Relaxed structures: Na2Pd3O4

In Na2Pd3O4, a fraction x of the Na atoms was replaced by Li. Every composition used one cell of 9 atoms with 2 of these sites, and the atoms and the lattice relaxed.

Na2Pd3O4 (Immm), relaxed in HISS (our DFT code):
{"group": "Immm", "cell": {"a": 3.029, "b": 5.434, "c": 13.211}, "sites": [["Na", "4i", 0, 0, 0.199], ["O", "8l", 0, 0.2453, 0.3866], ["Pd", "2b", 0, 0.5, 0.5], ["Pd", "4j", 0, 0.5, 0.1077]]}

NaLiPd3O4 (Imm2), relaxed in PBEsol (our DFT code):
{"group": "Imm2", "cell": {"a": 2.996, "b": 5.392, "c": 13.115}, "sites": [["Li", "2a", 0, 0, 0.8222], ["Na", "2a", 0, 0, 0.2019], ["O", "4d", 0, 0.2488, 0.6128], ["O", "4d", 0, 0.2539, 0.379], ["Pd", "2b", 0, 0.5, 0.1054], ["Pd", "2b", 0, 0.5, 0.4975], ["Pd", "2b", 0, 0.5, 0.8894]]}

NaLiPd3O4 (Imm2), relaxed in r2SCAN (our DFT code):
{"group": "Imm2", "cell": {"a": 3.001, "b": 5.432, "c": 13.092}, "sites": [["Li", "2a", 0, 0, 0.8222], ["Na", "2a", 0, 0, 0.2014], ["O", "4d", 0, 0.2496, 0.614], ["O", "4d", 0, 0.2546, 0.3778], ["Pd", "2b", 0, 0.5, 0.1071], ["Pd", "2b", 0, 0.5, 0.4977], ["Pd", "2b", 0, 0.5, 0.8879]]}

NaLiPd3O4 (Imm2), relaxed in r2SCAN+rVV10 (our DFT code):
{"group": "Imm2", "cell": {"a": 2.995, "b": 5.42, "c": 12.88}, "sites": [["Li", "2a", 0, 0, 0.8176], ["Na", "2a", 0, 0, 0.2025], ["O", "4d", 0, 0.2495, 0.6159], ["O", "4d", 0, 0.2547, 0.3767], ["Pd", "2b", 0, 0.5, 0.1087], ["Pd", "2b", 0, 0.5, 0.4978], ["Pd", "2b", 0, 0.5, 0.888]]}

NaLiPd3O4 (Imm2), relaxed in MS1 (VASP):
{"group": "Imm2", "cell": {"a": 2.996, "b": 5.427, "c": 13.447}, "sites": [["Li", "2a", 0, 0, 0.8324], ["Na", "2a", 0, 0, 0.1994], ["O", "4d", 0, 0.2502, 0.6102], ["O", "4d", 0, 0.255, 0.3795], ["Pd", "2b", 0, 0.5, 0.104], ["Pd", "2b", 0, 0.5, 0.4973], ["Pd", "2b", 0, 0.5, 0.8874]]}

NaLiPd3O4 (Imm2), relaxed in HISS (our DFT code):
{"group": "Imm2", "cell": {"a": 2.98, "b": 5.389, "c": 13.261}, "sites": [["Li", "2a", 0, 0, 0.8288], ["Na", "2a", 0, 0, 0.198], ["O", "4d", 0, 0.249, 0.6104], ["O", "4d", 0, 0.2533, 0.3805], ["Pd", "2b", 0, 0.5, 0.1069], ["Pd", "2b", 0, 0.5, 0.4979], ["Pd", "2b", 0, 0.5, 0.8867]]}

Li2Pd3O4 (Immm), relaxed in PBEsol (our DFT code):
{"group": "Immm", "cell": {"a": 2.947, "b": 5.365, "c": 12.437}, "sites": [["Li", "4i", 0, 0, 0.1902], ["O", "8l", 0, 0.2562, 0.375], ["Pd", "2b", 0, 0.5, 0.5], ["Pd", "4j", 0, 0.5, 0.1157]]}

Li2Pd3O4 (Immm), relaxed in r2SCAN (our DFT code):
{"group": "Immm", "cell": {"a": 2.95, "b": 5.404, "c": 12.52}, "sites": [["Li", "4i", 0, 0, 0.1879], ["O", "8l", 0, 0.2573, 0.3746], ["Pd", "2b", 0, 0.5, 0.5], ["Pd", "4j", 0, 0.5, 0.1168]]}

Li2Pd3O4 (Immm), relaxed in r2SCAN+rVV10 (our DFT code):
{"group": "Immm", "cell": {"a": 2.943, "b": 5.391, "c": 12.351}, "sites": [["Li", "4i", 0, 0, 0.1902], ["O", "8l", 0, 0.2574, 0.3733], ["Pd", "2b", 0, 0.5, 0.5], ["Pd", "4j", 0, 0.5, 0.1173]]}

Li2Pd3O4 (Immm), relaxed in MS1 (VASP):
{"group": "Immm", "cell": {"a": 2.947, "b": 5.4, "c": 12.666}, "sites": [["Li", "4i", 0, 0, 0.186], ["O", "8l", 0, 0.2575, 0.3759], ["Pd", "2b", 0, 0.5, 0.5], ["Pd", "4j", 0, 0.5, 0.1168]]}

Li2Pd3O4 (Immm), relaxed in HISS (our DFT code):
{"group": "Immm", "cell": {"a": 2.936, "b": 5.352, "c": 12.642}, "sites": [["Li", "4i", 0, 0, 0.1825], ["O", "8l", 0, 0.2561, 0.3777], ["Pd", "2b", 0, 0.5, 0.5], ["Pd", "4j", 0, 0.5, 0.1178]]}
